Crystal record: KNa2As (Pmmn)

This crystal was built from KNa2P (Pmmn) by replacing P by As.

HSE06: hybrid DFT (our DFT code), gave the structure
r2SCAN: meta-GGA DFT (our DFT code), relaxed for itself
PET-OMat-S: machine-learned potential, relaxed for itself
MS2: meta-GGA DFT (GPAW), at the HSE06 geometry

Computing times, on virtual CPUs of a shared Intel Xeon server
Method | k-points | One run
HSE06 (our DFT code) | 6×4×4 | 2.9 min on 2 CPUs
r2SCAN (our DFT code) | 6×4×4 | 71 s on 1 CPU
MS2 (GPAW) | 6×4×4 | not given
HSE03 (our DFT code) | 4×3×3 | 2.1 min on 1 CPU
PET-OMat-S | n/a | under 1 s on 1 CPU
One run is the wall time to compute the 8-atom cell from scratch, at fixed geometry with those k-points, plus any analysis of its bands, orbitals and charges, which differs between methods. Semilocal runs correct the energies, forces and stresses of HSE03 (our DFT code) for a coarse k-mesh, and a single run's time leaves them out.

Property | Method and value
Band gap (eV) | HSE06 gives 0.60, r2SCAN gives 0.52, MS2 gives 0.41
Formation energy (eV/atom) | HSE06 gives −0.437, r2SCAN gives −0.510, PET-OMat-S gives −0.380
Volume per atom (Å³) | HSE06 gives 29.98, r2SCAN gives 29.71, PET-OMat-S gives 30.74
Bulk modulus (GPa) | PET-OMat-S gives 15
Harmonic-mean electron mass (m_e) | r2SCAN gives 0.116
Shear modulus (GPa) | PET-OMat-S gives 9
Debye temperature from elasticity (K) | PET-OMat-S gives 215

In HSE06 the gap is direct. LDA in the program Quantum ESPRESSO disagrees on the band gap, giving 0.00 eV. All-electron PBEsol in the program FLEUR disagrees on the band gap, giving 0.05 eV.

At 0 K, HSE06 finds no imaginary vibration at the zone centre.

The crystal is orthorhombic (Pmmn). Its primitive cell in POSCAR format:
KNa2As
1.0
5.0547 0 0
0 6.58 0
0 0 7.21
Na As K
4 2 2
Direct
0 0.7725 0.6156
0.5 0.7275 0.3844
0 0.2275 0.6156
0.5 0.2725 0.3844
0 0.5 0.2815
0.5 0 0.7185
0 0 0.0631
0.5 0.5 0.9369